Relaxed structures: Fe4CoPt2Ni

Shear strain was applied to Fe4CoPt2Ni between [001] and [010]. The strain is the decrease of the right angle between them, in hundredths of a radian. Indices refer to the conventional cell of the ordered crystal (Amm2). On the hexagonal axes of the simpler crystal in which Fe and Pt aren't told apart, [001] is of the type <10-10> and [010] is of the type <11-20>. Only the atoms relaxed in the strained cells.

Fe4CoPt2Ni (Amm2), +1.8% shear strain between [001] and [010], spin-polarized, relaxed in PBEsol (VASP):
{"group": "Pm", "cell": {"a": 5.124, "b": 4.198, "c": 5.16, "beta": 119.2}, "sites": [["Co", "1b", 0.555, 0.5, 0.7754], ["Fe", "1a", 0.422, 0, 0.4718], ["Fe", "1a", 0.4224, 0, 0.958], ["Fe", "1b", 0.0816, 0.5, 0.7806], ["Fe", "1b", 0.0818, 0.5, 0.2934], ["Ni", "1a", 0.9313, 0, 0.4678], ["Pt", "1a", 0.9237, 0, 0.9638], ["Pt", "1b", 0.5822, 0.5, 0.2891]]}

Fe4CoPt2Ni (Amm2), +3.6% shear strain between [001] and [010], spin-polarized, relaxed in PBEsol (VASP):
{"group": "Pm", "cell": {"a": 5.084, "b": 4.198, "c": 5.161, "beta": 118.42}, "sites": [["Co", "1b", 0.5563, 0.5, 0.7739], ["Fe", "1a", 0.4208, 0, 0.4754], ["Fe", "1a", 0.4218, 0, 0.9618], ["Fe", "1b", 0.0824, 0.5, 0.7767], ["Fe", "1b", 0.0824, 0.5, 0.2899], ["Ni", "1a", 0.9305, 0, 0.4696], ["Pt", "1a", 0.9231, 0, 0.9653], ["Pt", "1b", 0.5828, 0.5, 0.2875]]}

Fe4CoPt2Ni (Amm2), +5.4% shear strain between [001] and [010], spin-polarized, relaxed in PBEsol (VASP):
{"group": "Pm", "cell": {"a": 5.044, "b": 4.198, "c": 5.162, "beta": 117.63}, "sites": [["Co", "1b", 0.5582, 0.5, 0.7728], ["Fe", "1a", 0.4192, 0, 0.4791], ["Fe", "1a", 0.4209, 0, 0.9655], ["Fe", "1b", 0.0831, 0.5, 0.2862], ["Fe", "1b", 0.0836, 0.5, 0.7726], ["Ni", "1a", 0.929, 0, 0.4711], ["Pt", "1a", 0.9224, 0, 0.9667], ["Pt", "1b", 0.5835, 0.5, 0.2862]]}
